Relaxed structures: Hf2VSnS8

Sheets with different numbers of layers were taken from layered Hf2VSnS8, stacked as in the bulk. Each sheet stands free in vacuum, and its atoms and in-plane lattice relaxed.

Hf2VSnS8 (P2/m), spin-polarized, relaxed in rVV10:
{"group": "P2/m", "cell": {"a": 8.447, "b": 3.621, "c": 8.644, "beta": 94.22}, "sites": [["Hf", "2m", 0.2502, 0, 0.274], ["S", "2m", 0.1913, 0, 0.5524], ["S", "2m", 0.2814, 0, 0.9694], ["S", "2n", 0.0371, 0.5, 0.225], ["S", "2n", 0.463, 0.5, 0.3037], ["Sn", "1e", 0.5, 0.5, 0], ["V", "1f", 0, 0.5, 0.5]]}

A sheet of Hf2VSnS8 (P2/m), 1 layer, spin-polarized, relaxed in r2SCAN+D3(BJ):
12
Lattice="12.3289 0 0 0 3.5941 0 0 0 16.1024" pbc="T T F"
S 5.084 1.797 6.416
S 8.385 0 6.606
S 1.857 0 6.684
S 11.178 1.797 6.803
Hf 6.224 0 7.764
Sn 3.015 1.797 8.051
V 9.179 1.797 8.051
Hf 12.134 0 8.338
S 7.181 1.797 9.299
S 4.173 0 9.418
S 9.973 0 9.496
S 0.946 1.797 9.686

A sheet of Hf2VSnS8 (P2/m), 1 layer, spin-polarized, relaxed in rVV10:
12
Lattice="12.4903 0 0 0 3.6203 0 0 0 16.1024" pbc="T T F"
S 5.182 1.81 6.382
S 8.52 0 6.59
S 1.856 0 6.663
S 11.33 1.81 6.781
Hf 6.322 0 7.752
Sn 3.054 1.81 8.051
V 9.299 1.81 8.051
Hf 12.277 0 8.35
S 7.269 1.81 9.322
S 4.253 0 9.439
S 10.079 0 9.513
S 0.927 1.81 9.721

A sheet of Hf2VSnS8 (P2/m), 2 layers, spin-polarized, relaxed in r2SCAN+D3(BJ):
24
Lattice="12.3327 0 0 0 3.5935 0 0 0 21.9195" pbc="T T F"
S 5.095 1.797 6.422
S 1.876 0 6.607
S 8.35 0 6.603
S 11.128 1.797 6.71
Hf 6.209 0 7.789
Sn 2.996 1.797 8.008
V 9.153 1.797 8.045
Hf 12.115 0 8.205
S 7.183 1.797 9.32
S 4.134 0 9.404
S 9.996 0 9.443
S 0.914 1.797 9.573
S 11.149 1.797 12.346
S 2.067 0 12.476
S 7.929 0 12.515
S 4.88 1.797 12.6
Hf 12.281 0 13.715
V 2.911 1.797 13.874
Sn 9.068 1.797 13.912
Hf 5.854 0 14.13
S 0.935 1.797 15.21
S 3.713 0 15.317
S 10.188 0 15.313
S 6.968 1.797 15.498

A sheet of Hf2VSnS8 (P2/m), 2 layers, spin-polarized, relaxed in rVV10:
24
Lattice="12.5144 0 0 0 3.6187 0 0 0 21.9195" pbc="T T F"
S 5.22 1.809 6.437
S 1.905 0 6.603
S 8.501 0 6.632
S 11.297 1.809 6.694
Hf 6.324 0 7.827
Sn 3.041 1.809 8.048
V 9.283 1.809 8.103
Hf 12.284 0 8.198
S 7.296 1.809 9.4
S 4.224 0 9.469
S 10.142 0 9.489
S 0.902 1.809 9.611
S 11.339 1.809 12.309
S 2.099 0 12.431
S 8.016 0 12.451
S 4.945 1.809 12.519
Hf 12.471 0 13.722
V 2.958 1.809 13.817
Sn 9.2 1.809 13.871
Hf 5.917 0 14.093
S 0.944 1.809 15.225
S 3.74 0 15.287
S 10.335 0 15.317
S 7.02 1.809 15.483
